Relaxed structures: LaAu6

Films of LaAu6 were cut with (001), (010) or (100) faces. Each has the bulk's composition, and bare surfaces. The in-plane lattice was held at the bulk's, and all atoms relaxed.

The (001) surface of LaAu6 (C2/c), 8.9 Å film, relaxed in r2SCAN:
14
Lattice="5.5927 -0.0061 0 -0.0144 5.5927 0 0 0 20.4284" pbc="T T F"
Au 3.848 5.491 6.605
Au 2.466 2.348 6.852
Au 5.287 2.367 6.948
La 1.044 5.193 7.908
Au 3.748 3.851 8.885
Au 1.27 2.345 9.503
Au 4.419 1.144 9.589
Au 2.345 0.023 10.839
Au 5.479 4.414 10.925
Au 3.001 2.909 11.544
La 0.113 1.573 12.52
Au 1.463 4.393 13.48
Au 4.283 4.412 13.576
Au 2.902 1.268 13.823

The (001) surface of LaAu6 (C2/c), 8.9 Å film, relaxed in PBEsol:
14
Lattice="5.5272 0.0026 0 -0.0056 5.5272 0 0 0 20.4284" pbc="T T F"
Au 4.068 5.181 6.619
Au 2.631 2.149 6.949
Au 5.403 2.227 6.924
La 1.278 5.008 8.009
Au 3.91 3.624 8.955
Au 4.272 0.901 9.299
Au 1.171 2.229 9.481
Au 5.51 4.462 10.947
Au 2.414 0.262 11.13
Au 2.771 3.067 11.473
La 5.403 1.683 12.42
Au 1.278 4.464 13.505
Au 4.05 4.542 13.479
Au 2.613 1.51 13.809

The (010) surface of LaAu6 (C2/c), 7.8 Å film, relaxed in r2SCAN:
28
Lattice="9.1337 0.0358 0 -1.3991 7.77 0 0 0 19.8973" pbc="T T F"
Au 4.904 3.158 6.494
Au 7.398 4.666 6.494
La 1.584 3.894 7.088
Au 8 2.138 7.155
Au 4.302 5.686 7.155
Au 5.647 0.736 7.557
Au 6.654 7.088 7.557
Au 1.179 0.809 7.853
Au 1.989 6.978 7.853
Au 3.468 2.119 8.74
Au -0.3 5.669 8.74
La 6.151 3.912 9.143
Au 0.393 3.115 9.86
Au 2.775 4.673 9.86
Au 8.041 0.806 10.037
Au 4.26 7.018 10.037
La 2.283 0.009 10.754
Au 4.967 1.801 11.157
Au 7.335 6.022 11.157
Au 7.255 3.111 12.044
Au 5.046 4.712 12.044
Au 2.787 3.185 12.34
Au 0.381 4.603 12.34
Au 0.435 1.783 12.743
Au 2.733 6.005 12.743
La 6.85 0.027 12.81
Au 3.531 0.763 13.403
Au -0.363 7.025 13.403

The (010) surface of LaAu6 (C2/c), 7.8 Å film, relaxed in PBEsol:
28
Lattice="9.0433 0.0084 0 -1.4083 7.6866 0 0 0 19.8973" pbc="T T F"
Au 4.95 3.038 6.624
Au 7.207 4.662 6.624
La 1.557 3.845 6.948
Au 7.878 2.146 7.341
Au 4.279 5.553 7.341
Au 1.197 0.807 7.735
Au 1.917 6.884 7.735
Au 5.579 0.704 7.952
Au 6.578 6.995 7.952
Au 3.376 2.21 8.778
Au -0.263 5.48 8.778
La 6.078 3.85 9.289
Au 0.593 2.866 9.709
Au 2.52 4.825 9.709
Au 7.746 0.986 10.189
Au 4.411 6.714 10.189
La 2.261 0.002 10.609
Au 4.963 1.641 11.119
Au 7.194 6.058 11.119
Au 2.76 3.148 11.945
Au 0.353 4.543 11.945
Au 7.143 3.045 12.163
Au 5.014 4.655 12.163
Au 0.462 1.705 12.557
Au 2.652 5.986 12.557
La 6.782 0.006 12.95
Au 3.389 0.814 13.273
Au -0.276 6.877 13.273

The (100) surface of LaAu6 (C2/c), 7.7 Å film, relaxed in r2SCAN:
28
Lattice="9.1337 0 0 0 7.9238 0 0 0 19.8692" pbc="T T F"
Au 5.429 3.342 6.625
Au 0.862 4.581 6.625
Au 8.083 2.749 6.807
Au 3.517 5.174 6.807
Au 6.214 0.739 7.312
Au 1.647 7.184 7.312
La 2.637 2.236 7.848
La 7.203 5.688 7.848
Au 8.885 0.742 8.559
Au 4.318 7.182 8.559
Au 0.232 3.597 9.511
Au 4.799 4.327 9.511
Au 6.881 2.451 9.557
Au 2.314 5.473 9.557
Au 4.397 1.511 10.312
Au 8.964 6.413 10.312
Au 1.912 0.365 10.358
Au 6.479 7.559 10.358
Au 2.393 3.22 11.311
Au 6.96 4.704 11.311
La 8.641 1.726 12.021
La 4.075 6.198 12.021
Au 5.064 3.223 12.558
Au 0.497 4.701 12.558
Au 3.194 1.212 13.062
Au 7.761 6.711 13.062
Au 5.849 0.62 13.244
Au 1.282 7.304 13.244

The (100) surface of LaAu6 (C2/c), 7.7 Å film, relaxed in PBEsol:
28
Lattice="9.0433 0 0 0 7.8188 0 0 0 19.8692" pbc="T T F"
Au 5.419 3.273 6.709
Au 0.897 4.545 6.709
Au 8.065 2.696 6.86
Au 3.544 5.123 6.86
Au 6.188 0.703 7.365
Au 1.666 7.115 7.365
La 2.632 2.222 7.89
La 7.154 5.596 7.89
Au 8.798 0.718 8.612
Au 4.276 7.1 8.612
Au 6.791 2.429 9.525
Au 0.213 3.546 9.509
Au 4.735 4.273 9.509
Au 2.27 5.39 9.525
Au 4.375 1.48 10.344
Au 8.897 6.339 10.344
Au 1.91 0.363 10.36
Au 6.432 7.455 10.36
Au 2.368 3.191 11.257
Au 6.89 4.628 11.257
La 8.534 1.687 11.979
La 4.012 6.132 11.979
Au 4.979 3.206 12.504
Au 0.457 4.613 12.504
Au 3.101 1.214 13.009
Au 7.623 6.605 13.009
Au 5.748 0.636 13.161
Au 1.226 7.183 13.161
